Relaxed structures: Ta2WMn

The outermost plane of Mn on both faces of a (100) film of Ta2WMn was replaced by Fe, Cu or Re. The film has 16 atoms in its cell. They relaxed, at the in-plane lattice that an earlier step gave it.

A (100) film of Ta2WMn, about 9 Å thick ({110} on the underlying cubic axes), relaxed in PBEsol:
16
Lattice="3.1227 0 0 0 8.7996 0 0 0 19.6704" pbc="T T F"
W 1.561 3.275 6.496
Ta 0 5.604 6.52
Ta 0 0.999 6.572
Mn 1.561 7.744 6.76
Mn 1.561 1.085 8.723
Ta 0 3.235 8.691
W 1.561 5.514 8.724
Ta 0 7.769 8.745
Ta 0 1.03 10.925
W 1.561 3.285 10.946
Mn 1.561 7.715 10.948
Ta 0 5.564 10.979
Mn 1.561 1.055 12.91
Ta 0 7.8 13.099
Ta 0 3.196 13.151
W 1.561 5.525 13.174

A (100) film of Ta2WMn, about 9 Å thick ({110} on the underlying cubic axes), relaxed in r2SCAN:
16
Lattice="3.1227 0 0 0 8.7996 0 0 0 19.6704" pbc="T T F"
W 1.561 3.273 6.447
Ta 0 1.001 6.538
Ta 0 5.604 6.487
Mn 1.561 7.745 6.717
Mn 1.561 1.084 8.711
Ta 0 3.231 8.682
W 1.561 5.511 8.711
Ta 0 7.772 8.731
Ta 0 1.028 10.939
W 1.561 3.288 10.959
Ta 0 5.569 10.988
Mn 1.561 7.716 10.959
Mn 1.561 1.054 12.953
Ta 0 7.799 13.132
Ta 0 3.196 13.184
W 1.561 5.526 13.223

A (100) film of Ta2WMn, about 9 Å thick ({110} on the underlying cubic axes), with Fe for the outermost Mn, relaxed in PBEsol:
16
Lattice="3.1227 0 0 0 8.7996 0 0 0 19.6779" pbc="T T F"
W 1.561 3.265 6.488
Ta 0 5.585 6.523
Ta 0 0.996 6.575
Fe 1.561 7.754 6.811
Mn 1.561 1.087 8.733
Ta 0 3.232 8.693
W 1.561 5.509 8.72
Ta 0 7.769 8.75
Ta 0 1.03 10.928
Mn 1.561 7.712 10.945
W 1.561 3.29 10.958
Ta 0 5.567 10.985
Fe 1.561 1.046 12.867
Ta 0 7.804 13.103
Ta 0 3.214 13.154
W 1.561 5.535 13.19

A (100) film of Ta2WMn, about 9 Å thick ({110} on the underlying cubic axes), with Fe for the outermost Mn, relaxed in r2SCAN:
16
Lattice="3.1227 0 0 0 8.7996 0 0 0 19.6779" pbc="T T F"
W 1.561 3.263 6.437
Ta 0 0.994 6.532
Ta 0 5.587 6.482
Fe 1.561 7.757 6.781
Mn 1.561 1.088 8.719
Ta 0 3.228 8.683
W 1.561 5.506 8.704
Ta 0 7.769 8.742
Ta 0 1.03 10.936
W 1.561 3.294 10.974
Ta 0 5.571 10.995
Mn 1.561 7.712 10.959
Fe 1.561 1.043 12.897
Ta 0 7.805 13.146
Ta 0 3.212 13.196
W 1.561 5.537 13.241

A (100) film of Ta2WMn, about 9 Å thick ({110} on the underlying cubic axes), with Cu for the outermost Mn, relaxed in PBEsol:
16
Lattice="3.1227 0 0 0 8.7996 0 0 0 19.6779" pbc="T T F"
W 1.561 3.218 6.496
Ta 0 5.361 6.464
Cu 1.561 7.616 6.592
Ta 0 1.075 6.655
W 1.561 5.51 8.653
Ta 0 7.772 8.737
Mn 1.561 1.078 8.757
Ta 0 3.24 8.765
Ta 0 1.028 10.941
Ta 0 5.56 10.913
Mn 1.561 7.721 10.921
W 1.561 3.29 11.025
Ta 0 7.725 13.023
Cu 1.561 1.184 13.086
Ta 0 3.438 13.214
W 1.561 5.582 13.182

A (100) film of Ta2WMn, about 9 Å thick ({110} on the underlying cubic axes), with Cu for the outermost Mn, relaxed in r2SCAN:
16
Lattice="3.1227 0 0 0 8.7996 0 0 0 19.6779" pbc="T T F"
W 1.561 3.226 6.448
Ta 0 5.379 6.426
Ta 0 1.085 6.588
Cu 1.561 7.64 6.59
W 1.561 5.509 8.643
Mn 1.561 1.08 8.731
Ta 0 7.768 8.735
Ta 0 3.242 8.751
Ta 0 1.031 10.943
Ta 0 5.557 10.927
Mn 1.561 7.72 10.947
W 1.561 3.291 11.035
Cu 1.561 1.16 13.088
Ta 0 7.714 13.089
W 1.561 5.574 13.23
Ta 0 3.42 13.252

A (100) film of Ta2WMn, about 9 Å thick ({110} on the underlying cubic axes), with Re for the outermost Mn, relaxed in PBEsol:
16
Lattice="3.1227 0 0 0 8.7996 0 0 0 19.6779" pbc="T T F"
Ta 0 1.068 6.549
W 1.561 3.284 6.489
Ta 0 5.537 6.479
Re 1.561 7.72 6.6
Mn 1.561 1.086 8.722
Ta 0 3.241 8.702
W 1.561 5.51 8.725
Ta 0 7.763 8.754
Ta 0 1.037 10.924
W 1.561 3.29 10.953
Ta 0 5.559 10.976
Mn 1.561 7.714 10.956
Re 1.561 1.08 13.078
Ta 0 7.732 13.129
Ta 0 3.262 13.199
W 1.561 5.516 13.189

A (100) film of Ta2WMn, about 9 Å thick ({110} on the underlying cubic axes), with Re for the outermost Mn, relaxed in r2SCAN:
16
Lattice="3.1227 0 0 0 8.7996 0 0 0 19.6779" pbc="T T F"
W 1.561 3.283 6.437
Ta 0 5.537 6.438
Ta 0 1.068 6.513
Re 1.561 7.718 6.57
Mn 1.561 1.088 8.71
Ta 0 3.239 8.688
W 1.561 5.504 8.71
Ta 0 7.759 8.743
Ta 0 1.04 10.935
W 1.561 3.295 10.967
Ta 0 5.561 10.99
Mn 1.561 7.712 10.968
Re 1.561 1.081 13.108
Ta 0 3.263 13.24
W 1.561 5.516 13.241
Ta 0 7.731 13.165
